Relaxed structures: In4P3Sb

In In4P3Sb, one In atom in 16 (next to 2 P and 2 Sb) was replaced by Si, Fe or Pb. All runs used one cell of 32 atoms, in which the atoms and the lattice relaxed.

In4P3Sb (Pmm2), relaxed in r2SCAN+rVV10:
{"group": "Pmm2", "cell": {"a": 4.268, "b": 8.553, "c": 6.034}, "sites": [["In", "1c", 0.5, 0, 0.512], ["In", "1d", 0.5, 0.5, 0.4613], ["In", "2g", 0, 0.2322, 0.0123], ["P", "1a", 0, 0, 0.7497], ["P", "2h", 0.5, 0.2386, 0.2506], ["Sb", "1b", 0, 0.5, 0.7511]]}

In4P3Sb (Pmm2), relaxed in LC-ωPBE:
{"group": "Pmm2", "cell": {"a": 4.205, "b": 8.424, "c": 5.946}, "sites": [["In", "1c", 0.5, 0, 0.5118], ["In", "1d", 0.5, 0.5, 0.4621], ["In", "2g", 0, 0.233, 0.0121], ["P", "1a", 0, 0, 0.7501], ["P", "2h", 0.5, 0.239, 0.2506], ["Sb", "1b", 0, 0.5, 0.7506]]}

Si substituting for In (next to 2 P and 2 Sb) in In4P3Sb (Pmm2), 1 in 16, relaxed in r2SCAN:
{"group": "Fmm2", "cell": {"a": 16.999, "b": 17.259, "c": 12.028}, "sites": [["In", "4a", 0, 0, 0.147], ["In", "8b", 0.25, 0.25, 0.1193], ["In", "8c", 0, 0.2483, 0.6193], ["In", "8d", 0.2485, 0, 0.6477], ["In", "16e", 0.1231, 0.1341, 0.372], ["In", "16e", 0.1241, 0.1313, 0.866], ["P", "8c", 0, 0.1203, 0.7378], ["P", "8c", 0, 0.132, 0.2492], ["P", "16e", 0.1244, 0.248, 0.9977], ["P", "16e", 0.2486, 0.1304, 0.2508], ["Sb", "8d", 0.1177, 0, 0.5082], ["Sb", "8d", 0.1263, 0, 0.0001], ["Si", "4a", 0, 0, 0.6439]]}

Si substituting for In (next to 2 P and 2 Sb) in In4P3Sb (Pmm2), 1 in 16, relaxed in PBEsol:
{"group": "Fmm2", "cell": {"a": 16.927, "b": 17.154, "c": 11.973}, "sites": [["In", "4a", 0, 0, 0.1472], ["In", "8b", 0.25, 0.25, 0.1192], ["In", "8c", 0, 0.2482, 0.619], ["In", "8d", 0.2484, 0, 0.6479], ["In", "16e", 0.123, 0.1343, 0.3719], ["In", "16e", 0.124, 0.1314, 0.8658], ["P", "8c", 0, 0.1203, 0.7381], ["P", "8c", 0, 0.1321, 0.249], ["P", "16e", 0.1244, 0.2478, 0.9979], ["P", "16e", 0.2486, 0.1305, 0.251], ["Sb", "8d", 0.1178, 0, 0.5079], ["Sb", "8d", 0.1263, 0, 0.0002], ["Si", "4a", 0, 0, 0.6439]]}

Si substituting for In (next to 2 P and 2 Sb) in In4P3Sb (Pmm2), 1 in 16, relaxed in r2SCAN+rVV10:
{"group": "Fmm2", "cell": {"a": 16.941, "b": 17.19, "c": 11.971}, "sites": [["In", "4a", 0, 0, 0.3971], ["In", "8b", 0.25, 0.25, 0.3691], ["In", "8c", 0, 0.2485, 0.8694], ["In", "8d", 0.2487, 0, 0.8977], ["In", "16e", 0.1231, 0.1341, 0.622], ["In", "16e", 0.1239, 0.1315, 0.1158], ["P", "8c", 0, 0.1206, 0.9877], ["P", "8c", 0, 0.1319, 0.4992], ["P", "16e", 0.1243, 0.2479, 0.2479], ["P", "16e", 0.2486, 0.1305, 0.5008], ["Sb", "8d", 0.1177, 0, 0.7583], ["Sb", "8d", 0.1262, 0, 0.2498], ["Si", "4a", 0, 0, 0.8944]]}

Fe substituting for In (next to 2 P and 2 Sb) in In4P3Sb (Pmm2), 1 in 16, spin-polarized, relaxed in r2SCAN:
{"group": "Fmm2", "cell": {"a": 16.694, "b": 17.108, "c": 12.225}, "sites": [["Fe", "4a", 0, 0, 0.6567], ["In", "4a", 0, 0, 0.1409], ["In", "8b", 0.25, 0.25, 0.1195], ["In", "8c", 0, 0.2455, 0.6212], ["In", "8d", 0.2404, 0, 0.6469], ["In", "16e", 0.1223, 0.1344, 0.869], ["In", "16e", 0.1238, 0.1326, 0.3687], ["P", "8c", 0, 0.1226, 0.7438], ["P", "8c", 0, 0.1316, 0.2448], ["P", "16e", 0.1246, 0.2489, 0.4987], ["P", "16e", 0.2491, 0.1305, 0.7501], ["Sb", "8d", 0.1066, 0, 0.503], ["Sb", "8d", 0.1315, 0, 0.9991]]}

Fe substituting for In (next to 2 P and 2 Sb) in In4P3Sb (Pmm2), 1 in 16, spin-polarized, relaxed in PBEsol:
{"group": "Fmm2", "cell": {"a": 16.647, "b": 16.988, "c": 12.121}, "sites": [["Fe", "4a", 0, 0, 0.6564], ["In", "4a", 0, 0, 0.1413], ["In", "8b", 0.25, 0.25, 0.1192], ["In", "8c", 0, 0.246, 0.6213], ["In", "8d", 0.2411, 0, 0.6466], ["In", "16e", 0.1218, 0.1341, 0.8674], ["In", "16e", 0.1241, 0.1318, 0.3699], ["P", "8c", 0, 0.1202, 0.74], ["P", "8c", 0, 0.1314, 0.2463], ["P", "16e", 0.1244, 0.2493, 0.4986], ["P", "16e", 0.2494, 0.1305, 0.7502], ["Sb", "8d", 0.1059, 0, 0.5069], ["Sb", "8d", 0.131, 0, 0.9986]]}

Fe substituting for In (next to 2 P and 2 Sb) in In4P3Sb (Pmm2), 1 in 16, spin-polarized, relaxed in r2SCAN+rVV10:
{"group": "Fmm2", "cell": {"a": 16.616, "b": 17.042, "c": 12.18}, "sites": [["Fe", "4a", 0, 0, 0.6571], ["In", "4a", 0, 0, 0.1406], ["In", "8b", 0.25, 0.25, 0.1195], ["In", "8c", 0, 0.2454, 0.6213], ["In", "8d", 0.2399, 0, 0.6472], ["In", "16e", 0.1222, 0.1345, 0.8691], ["In", "16e", 0.1238, 0.1324, 0.3686], ["P", "8c", 0, 0.1225, 0.7436], ["P", "8c", 0, 0.1316, 0.2445], ["P", "16e", 0.1246, 0.2487, 0.4987], ["P", "16e", 0.2491, 0.1306, 0.75], ["Sb", "8d", 0.1062, 0, 0.5031], ["Sb", "8d", 0.132, 0, 0.999]]}

Pb substituting for In (next to 2 P and 2 Sb) in In4P3Sb (Pmm2), 1 in 16, relaxed in r2SCAN:
{"group": "Fmm2", "cell": {"a": 17.126, "b": 17.388, "c": 12.131}, "sites": [["In", "4a", 0, 0, 0.144], ["In", "8b", 0.25, 0.25, 0.1208], ["In", "8c", 0, 0.2458, 0.1179], ["In", "8d", 0.2492, 0, 0.1433], ["In", "16e", 0.1247, 0.1347, 0.3684], ["In", "16e", 0.1262, 0.1354, 0.8699], ["P", "8c", 0, 0.1287, 0.249], ["P", "8c", 0, 0.1417, 0.7544], ["P", "16e", 0.1257, 0.2495, 0.5004], ["P", "16e", 0.2497, 0.1302, 0.2486], ["Pb", "4a", 0, 0, 0.6525], ["Sb", "8d", 0.1242, 0, 0.9966], ["Sb", "8d", 0.1269, 0, 0.4953]]}

Pb substituting for In (next to 2 P and 2 Sb) in In4P3Sb (Pmm2), 1 in 16, relaxed in PBEsol:
{"group": "Fmm2", "cell": {"a": 17.035, "b": 17.288, "c": 12.076}, "sites": [["In", "4a", 0, 0, 0.1448], ["In", "8b", 0.25, 0.25, 0.1207], ["In", "8c", 0, 0.2462, 0.1179], ["In", "8d", 0.249, 0, 0.1442], ["In", "16e", 0.1247, 0.1351, 0.3683], ["In", "16e", 0.1261, 0.1352, 0.8699], ["P", "8c", 0, 0.129, 0.2491], ["P", "8c", 0, 0.1404, 0.7539], ["P", "16e", 0.1257, 0.2497, 0.5005], ["P", "16e", 0.2497, 0.1303, 0.2487], ["Pb", "4a", 0, 0, 0.6505], ["Sb", "8d", 0.1242, 0, 0.997], ["Sb", "8d", 0.1278, 0, 0.4947]]}

Pb substituting for In (next to 2 P and 2 Sb) in In4P3Sb (Pmm2), 1 in 16, relaxed in r2SCAN+rVV10:
{"group": "Fmm2", "cell": {"a": 17.056, "b": 17.323, "c": 12.073}, "sites": [["In", "4a", 0, 0, 0.1442], ["In", "8b", 0.25, 0.25, 0.1209], ["In", "8c", 0, 0.2455, 0.1173], ["In", "8d", 0.2491, 0, 0.1432], ["In", "16e", 0.1246, 0.1346, 0.3685], ["In", "16e", 0.1263, 0.1354, 0.8697], ["P", "8c", 0, 0.1286, 0.2489], ["P", "8c", 0, 0.1422, 0.7544], ["P", "16e", 0.1258, 0.2495, 0.5004], ["P", "16e", 0.2495, 0.1301, 0.2485], ["Pb", "4a", 0, 0, 0.6541], ["Sb", "8d", 0.1242, 0, 0.9962], ["Sb", "8d", 0.1264, 0, 0.4957]]}
